Relaxed structures: PtNiGe2

A uniaxial stress strained PtNiGe2 along [010]. Positive strain is tensile. Indices refer to the conventional cell of the ordered crystal (Pmn21). The atoms and the rest of the lattice relaxed, so that the only stress is the imposed one.

PtNiGe2 (Pmn21), -1% uniaxial strain along [010], relaxed in PBEsol (Quantum ESPRESSO):
{"group": "Pmn2_1", "cell": {"a": 3.631, "b": 5.44, "c": 5.95}, "sites": [["Ge", "2a", 0, 0.4409, 0.0919], ["Ge", "2a", 0, 0.9268, 0.4065], ["Ni", "2a", 0, 0.2519, 0.6901], ["Pt", "2a", 0, 0.7586, 0.8114]]}

PtNiGe2 (Pmn21), -2% uniaxial strain along [010], relaxed in PBEsol (Quantum ESPRESSO):
{"group": "Pmn2_1", "cell": {"a": 3.649, "b": 5.385, "c": 5.974}, "sites": [["Ge", "2a", 0, 0.4422, 0.0935], ["Ge", "2a", 0, 0.9265, 0.4061], ["Ni", "2a", 0, 0.2521, 0.6902], ["Pt", "2a", 0, 0.7585, 0.8102]]}

PtNiGe2 (Pmn21), -3% uniaxial strain along [010], relaxed in PBEsol (Quantum ESPRESSO):
{"group": "Pmn2_1", "cell": {"a": 3.666, "b": 5.33, "c": 5.999}, "sites": [["Ge", "2a", 0, 0.4438, 0.095], ["Ge", "2a", 0, 0.9262, 0.4057], ["Ni", "2a", 0, 0.2523, 0.6905], ["Pt", "2a", 0, 0.7584, 0.8087]]}

PtNiGe2 (Pmn21), -3% uniaxial strain along [010], other dimensions held, relaxed in PBEsol (Quantum ESPRESSO):
{"group": "Pmn2_1", "cell": {"a": 3.613, "b": 5.33, "c": 5.931}, "sites": [["Ge", "2a", 0, 0.4401, 0.093], ["Ge", "2a", 0, 0.9233, 0.4061], ["Ni", "2a", 0, 0.2538, 0.6889], ["Pt", "2a", 0, 0.7603, 0.812]]}
